BaSrSn2S6 (Imm2)

This crystal was derived from BaSrSn2O6 (Imm2; itself made from BaSnO3 by substitution) by replacing O by S.

How was it computed?
We optimised the atoms and lattice with plane-wave r2SCAN in VASP, keeping the symmetry. We then ran the hybrid HSE06@PBE (GPAW) on the result. For comparison we relaxed it with PBEsol (VASP).

Computing times, on virtual CPUs of a shared Intel Xeon server
Method | k-points | One run
r2SCAN (VASP) | 5×5×5 | not given
r2SCAN (GPAW) | 5×5×5 | 22 min on 8 CPUs
PBEsol (VASP) | 5×5×5 | not given
LAK (VASP) | 5×5×5 | not given
HSE06@PBE (GPAW) | 3×3×3 | 4.3 min on 4 CPUs
One run is the wall time to compute the 10-atom cell from scratch, at fixed geometry with those k-points, plus any analysis of its bands, orbitals and charges, which differs between methods.

A machine-learned potential finds that this structure, once disturbed, distorts and gains at least 19 meV per atom. The formation energy's elemental references include the S8 molecule.

Where are the atoms?
data_BaSrSn2S6
_symmetry_space_group_name_H-M 'Imm2'
_symmetry_Int_Tables_number 44
_cell_length_a 7.009
_cell_length_b 9.916
_cell_length_c 7.172
_cell_angle_alpha 90
_cell_angle_beta 90
_cell_angle_gamma 90
loop_
_atom_site_label
_atom_site_fract_x
_atom_site_fract_y
_atom_site_fract_z
S1 0.241 0.1948 0.2582
S2 0 0.5 0.0807
S3 0 0 0.9006
Sr1 0 0 0.4824
Sn1 0 0.2495 0.9968
Ba1 0.5 0 0.0098

Ba has 5 S at 3.08 to 3.19 Å; Sr has 5 S at 3.00 to 3.03 Å; Sn has 6 S at 2.56 to 2.58 Å.

What is known of its stability?
At 0 K, PBEsol finds it unstable, with imaginary vibration at the zone centre (down to 86i cm⁻¹).

What does the calculation predict?
Property | Method and value
Band gap (eV) | r2SCAN gives 0.25, HSE06@PBE gives 0.56, PBEsol gives 0.11
Formation energy (eV/atom) | r2SCAN gives −1.191, PBEsol gives −1.049
Volume per atom (Å³) | r2SCAN gives 24.92, PBEsol gives 24.44
Highest TO phonon at Γ (cm⁻¹) | PBEsol gives 337

Local-orbital BLYP in the program SIESTA disagrees on the volume per atom, giving 27.99 Å³.